PbGeCl6 (P312)

This crystal was modelled from PbGeI6 (P312; itself made from BiI3 by substitution) by replacing I by Cl.

Method
PBE+D3(BJ): plane-wave DFT (VASP), gave the structure

Computing times, on virtual CPUs of a shared server
Method | k-points | One run
PBE+D3(BJ) (VASP) | 5×5×5 | 2.5 min on 1 CPU
One run is the wall time to compute the 8-atom cell from scratch, at fixed geometry with those k-points, plus any analysis of its bands, orbitals and charges, which differs between methods.

A machine-learned potential finds that this structure, once disturbed, distorts and gains at least 14 meV per atom. Spin-orbit coupling is left out of the properties listed below, though the crystal holds Pb.

Structure
{"space_group": "P312 (No. 149)", "abc_angstrom": [6.829, 6.829, 6.011], "angles": [90, 90, 120], "sites": [["Ge", "1a", 0, 0, 0], ["Cl", "6l", 0.2804, 0.2707, 0.2289], ["Pb", "1c", 0.3333, 0.6667, 0]]}

Ge has 6 Cl at 2.33 Å; Pb has 6 Cl at 2.89 Å.

Properties
Property | PBE+D3(BJ)
Band gap (eV) | 2.07
Formation energy (eV/atom) | −0.989
Volume per atom (Å³) | 30.34
Harmonic-mean electron mass (m_e) | 1.352

In PBE+D3(BJ) the gap is indirect; the valence edge is mainly Cl p; the conduction edge is mainly Cl p and Ge s.